Relaxed structures: CuCl

In CuCl, every Cl atom was replaced by Br or I. Each began in the structure of CuCl, and the atoms and the lattice relaxed within its symmetry.

CuCl (P63mc), relaxed in MS2 (GPAW):
{"group": "P6_3mc", "cell": {"a": 3.769, "c": 6.307}, "sites": [["Cl", "2b", "1/3", "2/3", 0.0049], ["Cu", "2b", "1/3", "2/3", 0.3701]]}

CuBr (P63mc), relaxed in r2SCAN (VASP):
{"group": "P6_3mc", "cell": {"a": 3.985, "c": 6.58}, "sites": [["Br", "2b", "1/3", "2/3", 0.0021], ["Cu", "2b", "1/3", "2/3", 0.3729]]}

CuBr (P63mc), relaxed in MS2 (GPAW):
{"group": "P6_3mc", "cell": {"a": 3.985, "c": 6.583}, "sites": [["Br", "2b", "1/3", "2/3", 0.0021], ["Cu", "2b", "1/3", "2/3", 0.3729]]}

CuI (P63mc), relaxed in r2SCAN (VASP):
{"group": "P6_3mc", "cell": {"a": 4.244, "c": 6.994}, "sites": [["Cu", "2b", "1/3", "2/3", 0.3736], ["I", "2b", "1/3", "2/3", 0.0014]]}

CuI (P63mc), relaxed in MS2 (GPAW):
{"group": "P6_3mc", "cell": {"a": 4.219, "c": 6.954}, "sites": [["Cu", "2b", "1/3", "2/3", 0.3736], ["I", "2b", "1/3", "2/3", 0.0014]]}

CuBr (P63mc), held on the lattice of CuCl, relaxed in r2SCAN (VASP):
{"group": "P6_3mc", "cell": {"a": 3.76, "c": 6.277}, "sites": [["Br", "2b", "1/3", "2/3", 0.0041], ["Cu", "2b", "1/3", "2/3", 0.3709]]}

CuBr (P63mc), held on the lattice of CuCl, relaxed in MS2 (GPAW):
{"group": "P6_3mc", "cell": {"a": 3.769, "c": 6.307}, "sites": [["Br", "2b", "1/3", "2/3", 0.0043], ["Cu", "2b", "1/3", "2/3", 0.3706]]}
